Relaxed structures: Ti3Fe4Ga

Films of Ti3Fe4Ga with (110) faces were cut to different thicknesses. Each has the bulk's composition, and bare surfaces. The in-plane lattice was held at the bulk's, and all atoms relaxed.

The (110) surface of Ti3Fe4Ga (P4/mmm), 4.1 Å film, spin-polarized, relaxed in PBEsol (doubtful):
16
Lattice="11.4636 0 0 0 4.1214 0 0 0 15.0607" pbc="T T F"
Ga 5.732 2.061 6.03
Ti 0 2.061 6.399
Ti 3.041 2.061 6.385
Ti 8.422 2.061 6.385
Fe 1.497 0 6.81
Fe 4.458 0 6.779
Fe 7.006 0 6.779
Fe 9.967 0 6.81
Fe 1.497 2.061 8.251
Fe 4.458 2.061 8.282
Fe 7.006 2.061 8.282
Fe 9.967 2.061 8.251
Ti 0 0 8.662
Ti 3.041 0 8.675
Ti 8.422 0 8.675
Ga 5.732 0 9.031

The (110) surface of Ti3Fe4Ga (P4/mmm), 6.2 Å film, spin-polarized, relaxed in PBEsol:
24
Lattice="11.4636 0 0 0 4.1214 0 0 0 17.1214" pbc="T T F"
Ga 5.732 2.061 6.198
Ti 2.977 2.061 6.434
Ti 8.487 2.061 6.434
Ti 0 2.061 6.481
Fe 1.488 0 6.613
Fe 4.417 0 6.585
Fe 7.046 0 6.585
Fe 9.976 0 6.613
Ti 0 0 8.561
Ti 2.939 0 8.561
Ga 5.732 0 8.561
Ti 8.525 0 8.561
Fe 1.448 2.061 8.561
Fe 4.297 2.061 8.561
Fe 7.167 2.061 8.561
Fe 10.016 2.061 8.561
Fe 1.488 0 10.509
Fe 4.417 0 10.536
Fe 7.046 0 10.536
Fe 9.976 0 10.509
Ti 0 2.061 10.641
Ti 2.977 2.061 10.687
Ti 8.487 2.061 10.687
Ga 5.732 2.061 10.924

The (110) surface of Ti3Fe4Ga (P4/mmm), 8.2 Å film, spin-polarized, relaxed in PBEsol:
32
Lattice="11.4636 0 0 0 4.1214 0 0 0 19.1821" pbc="T T F"
Ga 5.732 2.061 6.171
Ti 2.957 2.061 6.424
Ti 8.506 2.061 6.424
Ti 0 2.061 6.459
Fe 1.486 0 6.633
Fe 9.977 0 6.633
Fe 4.488 0 6.653
Fe 6.976 0 6.653
Fe 4.308 2.061 8.428
Fe 7.156 2.061 8.428
Fe 1.449 2.061 8.528
Fe 10.014 2.061 8.528
Ti 0 0 8.556
Ti 2.923 0 8.558
Ti 8.541 0 8.558
Ga 5.732 0 8.719
Ga 5.732 2.061 10.463
Ti 0 2.061 10.627
Ti 2.923 2.061 10.624
Ti 8.541 2.061 10.624
Fe 1.449 0 10.654
Fe 10.014 0 10.654
Fe 4.308 0 10.755
Fe 7.156 0 10.755
Fe 1.486 2.061 12.549
Fe 4.488 2.061 12.53
Fe 6.976 2.061 12.53
Fe 9.977 2.061 12.549
Ti 0 0 12.724
Ti 2.957 0 12.758
Ti 8.506 0 12.758
Ga 5.732 0 13.011

The (110) surface of Ti3Fe4Ga (P4/mmm), 10.3 Å film, spin-polarized, relaxed in PBEsol:
40
Lattice="11.4636 0 0 0 4.1214 0 0 0 21.2428" pbc="T T F"
Ga 5.732 2.061 6.186
Ti 2.969 2.061 6.439
Ti 8.494 2.061 6.439
Ti 0 2.061 6.46
Fe 1.486 0 6.623
Fe 4.487 0 6.635
Fe 6.977 0 6.635
Fe 9.977 0 6.623
Ti 0 0 8.548
Fe 1.444 2.061 8.532
Fe 4.314 2.061 8.472
Fe 7.149 2.061 8.472
Fe 10.02 2.061 8.532
Ti 2.918 0 8.551
Ti 8.545 0 8.551
Ga 5.732 0 8.693
Fe 1.443 0 10.621
Fe 4.281 0 10.621
Fe 7.183 0 10.621
Fe 10.021 0 10.621
Ti 0 2.061 10.621
Ti 2.939 2.061 10.621
Ga 5.732 2.061 10.621
Ti 8.525 2.061 10.621
Ga 5.732 0 12.55
Ti 0 0 12.695
Ti 2.918 0 12.692
Ti 8.545 0 12.692
Fe 1.444 2.061 12.711
Fe 10.02 2.061 12.711
Fe 4.314 2.061 12.771
Fe 7.149 2.061 12.771
Fe 1.486 0 14.62
Fe 4.487 0 14.608
Fe 6.977 0 14.608
Fe 9.977 0 14.62
Ti 0 2.061 14.782
Ti 2.969 2.061 14.804
Ti 8.494 2.061 14.804
Ga 5.732 2.061 15.057
